Relaxed structures: Ag4ZnIn2

Films of Ag4ZnIn2 with (100) faces were cut to different thicknesses. Each has the bulk's composition, and bare surfaces. Indices refer to the conventional cell of the ordered crystal (C2/m). The in-plane lattice was held at the bulk's, and all atoms relaxed.

Ag4ZnIn2 (C2/m), relaxed in PBEsol (our DFT code):
{"group": "C2/m", "cell": {"a": 11.941, "b": 2.988, "c": 7.34, "beta": 94.21}, "sites": [["Ag", "4i", 0.0748, 0, 0.3636], ["Ag", "4i", 0.1762, 0.5, 0.0991], ["In", "4i", 0.152, 0.5, 0.6852], ["Zn", "2a", 0, 0, 0]]}

Ag4ZnIn2 (C2/m), relaxed in BEEF-vdW (VASP):
{"group": "C2/m", "cell": {"a": 12.417, "b": 3.115, "c": 7.593, "beta": 93.68}, "sites": [["Ag", "4i", 0.0749, 0, 0.3622], ["Ag", "4i", 0.1752, 0.5, 0.0969], ["In", "4i", 0.1524, 0.5, 0.6844], ["Zn", "2a", 0, 0, 0]]}

Ag4ZnIn2 (C2/m), relaxed in r2SCAN+D3(BJ)-ATM (our DFT code):
{"group": "C2/m", "cell": {"a": 12.058, "b": 2.988, "c": 7.393, "beta": 94.3}, "sites": [["Ag", "4i", 0.0757, 0, 0.3655], ["Ag", "4i", 0.1756, 0.5, 0.0994], ["In", "4i", 0.151, 0.5, 0.6889], ["Zn", "2a", 0, 0, 0]]}

The (100) surface of Ag4ZnIn2 (C2/m), 5.8 Å film, relaxed in r2SCAN (our DFT code):
7
Lattice="3.0012 0 0 0 7.4137 0 0 0 17.1004" pbc="T T F"
Ag 0 6.644 6.429
In 0 2.036 6.916
Ag 1.501 4.449 7.415
Zn 1.501 7.009 8.55
Ag 1.501 2.155 9.685
In 0 4.568 10.184
Ag 0 7.373 10.672

The (100) surface of Ag4ZnIn2 (C2/m), 5.8 Å film, relaxed in PBEsol (our DFT code):
7
Lattice="2.9876 0 0 0 7.3399 0 0 0 17.1004" pbc="T T F"
Ag 0 6.568 6.449
In 0 2.003 6.961
Ag 1.494 4.393 7.428
Zn 1.494 6.939 8.55
Ag 1.494 2.145 9.672
In 0 4.536 10.14
Ag 0 7.31 10.652

The (100) surface of Ag4ZnIn2 (C2/m), 5.8 Å film, relaxed in BEEF-vdW (VASP):
7
Lattice="3.1132 0 0 0 7.5925 0 0 0 17.1004" pbc="T T F"
Ag 0 6.742 6.355
In 0 2.089 6.751
Ag 1.557 4.548 7.532
Zn 1.557 7.178 8.55
Ag 1.557 2.215 9.568
In 0 4.674 10.349
Ag 0 0.022 10.745

The (100) surface of Ag4ZnIn2 (C2/m), 5.8 Å film, relaxed in r2SCAN+D3(BJ)-ATM (our DFT code):
7
Lattice="2.9879 0 0 0 7.3932 0 0 0 17.1004" pbc="T T F"
Ag 0 6.604 6.435
In 0 2.017 6.896
Ag 1.494 4.42 7.457
Zn 1.494 6.989 8.55
Ag 1.494 2.166 9.644
In 0 4.569 10.205
Ag 0 7.375 10.665

The (100) surface of Ag4ZnIn2 (C2/m), 11.6 Å film, relaxed in r2SCAN (our DFT code):
14
Lattice="3.0012 0 0 0 7.4137 0 0 0 22.9069" pbc="T T F"
Ag 0 6.451 6.385
In 0 1.847 6.863
Ag 1.501 4.312 7.452
Zn 1.501 6.966 8.467
Ag 1.501 2.303 9.509
In 0 4.638 10.228
Ag 0 0.185 10.546
Ag 1.501 6.014 12.361
In 1.501 1.561 12.679
Ag 0 3.896 13.398
Zn 0 6.647 14.44
Ag 0 1.887 15.455
In 1.501 4.352 16.044
Ag 1.501 7.162 16.522

The (100) surface of Ag4ZnIn2 (C2/m), 11.6 Å film, relaxed in PBEsol (our DFT code):
14
Lattice="2.9876 0 0 0 7.3399 0 0 0 22.9069" pbc="T T F"
Ag 0 6.385 6.449
In 0 1.834 6.978
Ag 1.494 4.272 7.533
Zn 1.494 6.888 8.505
Ag 1.494 2.283 9.581
In 0 4.594 10.243
Ag 0 0.175 10.562
Ag 1.494 5.963 12.345
In 1.494 1.543 12.664
Ag 0 3.854 13.326
Zn 0 6.589 14.402
Ag 0 1.865 15.374
In 1.494 4.304 15.929
Ag 1.494 7.092 16.458

The (100) surface of Ag4ZnIn2 (C2/m), 11.6 Å film, relaxed in BEEF-vdW (VASP):
14
Lattice="3.1132 0 0 0 7.5925 0 0 0 22.9069" pbc="T T F"
Ag 0 6.583 6.23
In 0 1.9 6.699
Ag 1.557 4.433 7.414
Zn 1.557 7.124 8.381
Ag 1.557 2.296 9.425
In 0 4.671 10.263
Ag 0 0.145 10.513
Ag 1.557 6.204 12.394
In 1.557 1.678 12.644
Ag 0 4.053 13.482
Zn 0 6.817 14.526
Ag 0 1.916 15.493
In 1.557 4.449 16.208
Ag 1.557 7.358 16.677

The (100) surface of Ag4ZnIn2 (C2/m), 11.6 Å film, relaxed in r2SCAN+D3(BJ)-ATM (our DFT code):
14
Lattice="2.9879 0 0 0 7.3932 0 0 0 22.9069" pbc="T T F"
Ag 0 6.413 6.401
In 0 1.822 6.916
Ag 1.494 4.286 7.488
Zn 1.494 6.934 8.479
Ag 1.494 2.307 9.556
In 0 4.642 10.229
Ag 0 0.182 10.548
Ag 1.494 6 12.359
In 1.494 1.54 12.678
Ag 0 3.875 13.351
Zn 0 6.641 14.428
Ag 0 1.896 15.419
In 1.494 4.36 15.991
Ag 1.494 7.162 16.506

The (100) surface of Ag4ZnIn2 (C2/m), 17.4 Å film, relaxed in r2SCAN (our DFT code):
21
Lattice="3.0012 0 0 0 7.4137 0 0 0 28.7135" pbc="T T F"
Ag 0 6.585 6.268
In 0 1.989 6.712
Ag 1.501 4.424 7.32
Zn 1.501 7.06 8.36
Ag 1.501 2.361 9.381
In 0 4.701 10.077
Ag 0 0.244 10.459
Ag 1.501 6.027 12.241
In 1.501 1.704 12.503
Ag 0 4.01 13.512
Zn 0 6.604 14.357
Ag 0 1.784 15.201
In 1.501 4.09 16.211
Ag 1.501 7.181 16.472
Ag 0 5.55 18.255
In 0 1.093 18.636
Ag 1.501 3.433 19.332
Zn 1.501 6.147 20.354
Ag 1.501 1.37 21.393
In 0 3.805 22.002
Ag 0 6.623 22.446

The (100) surface of Ag4ZnIn2 (C2/m), 17.4 Å film, relaxed in PBEsol (our DFT code):
21
Lattice="2.9876 0 0 0 7.3399 0 0 0 28.7135" pbc="T T F"
Ag 0 6.503 6.376
In 0 1.957 6.842
Ag 1.494 4.37 7.441
Zn 1.494 6.976 8.445
Ag 1.494 2.318 9.467
In 0 4.625 10.157
Ag 0 0.225 10.524
Ag 1.494 5.964 12.267
In 1.494 1.685 12.54
Ag 0 3.965 13.514
Zn 0 6.538 14.357
Ag 0 1.771 15.199
In 1.494 4.052 16.174
Ag 1.494 7.113 16.447
Ag 0 5.511 18.189
In 0 1.111 18.556
Ag 1.494 3.418 19.247
Zn 1.494 6.1 20.268
Ag 1.494 1.366 21.272
In 0 3.779 21.872
Ag 0 6.573 22.337

The (100) surface of Ag4ZnIn2 (C2/m), 17.4 Å film, relaxed in BEEF-vdW (VASP):
21
Lattice="3.1132 0 0 0 7.5925 0 0 0 28.7135" pbc="T T F"
Ag 0 6.673 6.007
In 0 2.023 6.503
Ag 1.557 4.527 7.232
Zn 1.557 7.247 8.144
Ag 1.557 2.341 9.279
In 0 4.704 10.076
Ag 0 0.152 10.331
Ag 1.557 6.179 12.209
In 1.557 1.717 12.452
Ag 0 4.09 13.458
Zn 0 6.763 14.357
Ag 0 1.844 15.256
In 1.557 4.217 16.262
Ag 1.557 7.347 16.504
Ag 0 5.782 18.383
In 0 1.23 18.638
Ag 1.557 3.593 19.434
Zn 1.557 6.28 20.569
Ag 1.557 1.407 21.481
In 0 3.911 22.21
Ag 0 6.853 22.707

The (100) surface of Ag4ZnIn2 (C2/m), 17.4 Å film, relaxed in r2SCAN+D3(BJ)-ATM (our DFT code):
21
Lattice="2.9879 0 0 0 7.3932 0 0 0 28.7135" pbc="T T F"
Ag 0 6.567 6.307
In 0 1.981 6.754
Ag 1.494 4.411 7.37
Zn 1.494 7.033 8.399
Ag 1.494 2.357 9.416
In 0 4.691 10.102
Ag 0 0.247 10.487
Ag 1.494 6.008 12.251
In 1.494 1.694 12.523
Ag 0 3.996 13.512
Zn 0 6.586 14.357
Ag 0 1.782 15.201
In 1.494 4.085 16.191
Ag 1.494 7.163 16.463
Ag 0 5.531 18.226
In 0 1.087 18.611
Ag 1.494 3.422 19.298
Zn 1.494 6.138 20.314
Ag 1.494 1.367 21.344
In 0 3.797 21.959
Ag 0 6.605 22.407
